Relaxed structures: CdSnSeTe

Biaxial strain was applied to a sheet of CdSnSeTe in its plane. Positive strain is tensile. Only the atoms relaxed in the strained cells.

A sheet of CdSnSeTe, relaxed in r2SCAN (VASP):
4
Lattice="4.4105 0 0 -2.2053 3.8196 0 0 0 18.242" pbc="T T F"
Te 0 2.546 6.598
Cd 0 0 7.532
Sn 0 0 10.47
Se 0 2.546 11.694

A sheet of CdSnSeTe, relaxed in PBEsol (VASP):
4
Lattice="4.3721 0 0 -2.1861 3.7864 0 0 0 18.242" pbc="T T F"
Te 0 2.524 6.617
Cd 0 0 7.568
Sn 0 0 10.442
Se 0 2.524 11.668

A sheet of CdSnSeTe, relaxed in LDA (SIESTA):
4
Lattice="4.3126 0 0 -2.1563 3.7348 0 0 0 18.242" pbc="T T F"
Te 0 2.49 6.588
Cd 0 0 7.604
Sn 0 0 10.413
Se 0 2.49 11.69

A sheet of CdSnSeTe, -1% biaxial strain in its plane, relaxed in r2SCAN (VASP):
4
Lattice="4.3651 0 0 -2.1825 3.7803 0 0 0 18.242" pbc="T T F"
Te 0 2.52 6.556
Cd 0 0 7.543
Sn 0 0 10.471
Se 0 2.52 11.725

A sheet of CdSnSeTe, -1% biaxial strain in its plane, relaxed in PBEsol (VASP):
4
Lattice="4.3282 0 0 -2.1641 3.7484 0 0 0 18.242" pbc="T T F"
Te 0 2.499 6.57
Cd 0 0 7.579
Sn 0 0 10.445
Se 0 2.499 11.7

A sheet of CdSnSeTe, -1% biaxial strain in its plane, relaxed in LDA (SIESTA):
4
Lattice="4.2688 0 0 -2.1344 3.6969 0 0 0 18.242" pbc="T T F"
Te 0 2.465 6.54
Cd 0 0 7.616
Sn 0 0 10.417
Se 0 2.465 11.721

A sheet of CdSnSeTe, +1% biaxial strain in its plane, relaxed in r2SCAN (VASP):
4
Lattice="4.4533 0 0 -2.2266 3.8567 0 0 0 18.242" pbc="T T F"
Te 0 2.571 6.635
Cd 0 0 7.523
Sn 0 0 10.472
Se 0 2.571 11.665

A sheet of CdSnSeTe, +1% biaxial strain in its plane, relaxed in PBEsol (VASP):
4
Lattice="4.4157 0 0 -2.2078 3.8241 0 0 0 18.242" pbc="T T F"
Te 0 2.549 6.657
Cd 0 0 7.557
Sn 0 0 10.442
Se 0 2.549 11.639

A sheet of CdSnSeTe, +1% biaxial strain in its plane, relaxed in LDA (SIESTA):
4
Lattice="4.3551 0 0 -2.1775 3.7716 0 0 0 18.242" pbc="T T F"
Te 0 2.514 6.63
Cd 0 0 7.594
Sn 0 0 10.411
Se 0 2.514 11.66

A sheet of CdSnSeTe, +2% biaxial strain in its plane, relaxed in r2SCAN (VASP):
4
Lattice="4.4974 0 0 -2.2487 3.8948 0 0 0 18.242" pbc="T T F"
Te 0 2.597 6.672
Cd 0 0 7.513
Sn 0 0 10.474
Se 0 2.597 11.636

A sheet of CdSnSeTe, +2% biaxial strain in its plane, relaxed in PBEsol (VASP):
4
Lattice="4.4594 0 0 -2.2297 3.8619 0 0 0 18.242" pbc="T T F"
Te 0 2.575 6.695
Cd 0 0 7.547
Sn 0 0 10.444
Se 0 2.575 11.608

A sheet of CdSnSeTe, +2% biaxial strain in its plane, relaxed in LDA (SIESTA):
4
Lattice="4.3982 0 0 -2.1991 3.8089 0 0 0 18.242" pbc="T T F"
Te 0 2.539 6.669
Cd 0 0 7.585
Sn 0 0 10.411
Se 0 2.539 11.629
